Orthorhombic Hf2AlGa5 from first principles

This crystal was built from HfGa3 (I4/mmm) by replacing 16.7% of the Ga by Al in an ordered pattern.

Method
We optimised the atoms and lattice with plane-wave r2SCAN in VASP, keeping the symmetry. For comparison we relaxed it with PBEsol (VASP) and the machine-learned potential MACE-MPA-0.

Computing times, on virtual CPUs of a shared Intel Xeon server
Method | k-points | One run
r2SCAN (VASP) | 8×8×7 | 3.9 min on 2 CPUs
PBEsol (VASP) | 8×8×7 | 3.2 min on 1 CPU
HSE06 (VASP) | 6×6×6 | 20 min on 16 CPUs
HSEsol (VASP) | 6×6×6 | 21 min on 16 CPUs
MACE-MPA-0 | n/a | under 1 s on 1 CPU
One run is the wall time to compute the 8-atom cell from scratch, at fixed geometry with those k-points, plus any analysis of its bands, orbitals and charges, which differs between methods. HSE06 (VASP) takes its exact exchange from every second k-point along each axis. HSEsol (VASP) takes its exact exchange from every second k-point along each axis.

Optical values are for the mean permittivity over polarisations, from direct transitions, broadened by 0.1 eV or more, and lack excitons, local fields and phonons. They have a k-mesh of their own (12×12×10), which can leave them a few per cent off. Free electrons have Gaussian fillings of 0.2 eV here, and an assumed damping of 0.1 eV. In tests on known metals, the reflectance of orange or red light was typically 5 points off, but up to 30 in coloured ones such as copper and gold. In tests on known crystals, the index and extinction at 193 nm were typically 0.1 off, and at times 0.6.

Properties
Formation energy (eV/atom): r2SCAN gives −0.391, PBEsol gives −0.416, MACE-MPA-0 gives −0.378
Volume per atom (Å³): r2SCAN gives 16.71, PBEsol gives 16.51, MACE-MPA-0 gives 16.95
Reflectance at 589 nm (%): r2SCAN gives 53.0, PBEsol gives 57.4
Refractive index at 589 nm: r2SCAN gives 5.15, PBEsol gives 5.58
Extinction coefficient at 193 nm: r2SCAN gives 2.72, PBEsol gives 2.83
Bulk modulus (GPa): MACE-MPA-0 gives 106

It has no band gap in r2SCAN, and the states at the Fermi level are mainly Hf d and Ga p. It has none in HSE06 or HSEsol either.

Stability
At 0 K, PBEsol finds no imaginary vibration at the zone centre. Its r2SCAN energy of mixing from HfGa3 and HfAl3 in the I4/mmm structure is +24 meV/atom.

Structure
The crystal is orthorhombic (Cmmm). Its primitive cell in POSCAR format:
Hf2AlGa5
1.0
-1.9412 -1.9412 -4.4468
1.9412 1.9412 -4.4468
3.8714 -3.8714 0
Al Ga Hf
1 5 2
Direct
0.5 0.5 0
0 0 0.5
0 0.5 0.2484
0.5 0 0.7516
0.5 0 0.2484
0 0.5 0.7516
0 0 0
0.5 0.5 0.5